Relaxed structures: Co2NiAgAl4

The amount of Au in Co2NiAgAl4 was varied, by putting it in place of one Co atom (site 1 of 2) in cells of 32 and 16 atoms. In each cell the atoms and the lattice relaxed.

Au substituting for Co (site 1 of 2) in Co2NiAgAl4 (Pmmm), 12.5% Au, spin-polarized, relaxed in PBEsol (VASP):
{"group": "Fmmm", "cell": {"a": 11.63, "b": 11.796, "c": 11.975}, "sites": [["Ag", "8d", 0.25, 0, 0.25], ["Ag", "8f", 0.25, 0.25, 0.25], ["Al", "32p", 0.1184, 0.1235, 0.1148], ["Al", "32p", 0.122, 0.1325, 0.3806], ["Au", "4b", 0, 0, 0.5], ["Co", "4a", 0, 0, 0], ["Co", "8e", 0.25, 0.25, 0], ["Co", "8g", 0.2493, 0, 0.5], ["Co", "8h", 0, 0.2454, 0], ["Ni", "8c", 0, 0.25, 0.25], ["Ni", "8i", 0, 0, 0.2461]]}

Au substituting for Co (site 1 of 2) in Co2NiAgAl4 (Pmmm), 25% Au, spin-polarized, relaxed in PBEsol (VASP):
{"group": "Cmmm", "cell": {"a": 6.152, "b": 11.665, "c": 5.85}, "sites": [["Ag", "4j", 0, 0.2638, 0.5], ["Al", "16r", 0.2306, 0.1224, 0.2398], ["Au", "2b", 0, 0.5, 0], ["Co", "2a", 0, 0, 0], ["Co", "4i", 0, 0.2525, 0], ["Ni", "2c", 0, 0.5, 0.5], ["Ni", "2d", 0, 0, 0.5]]}
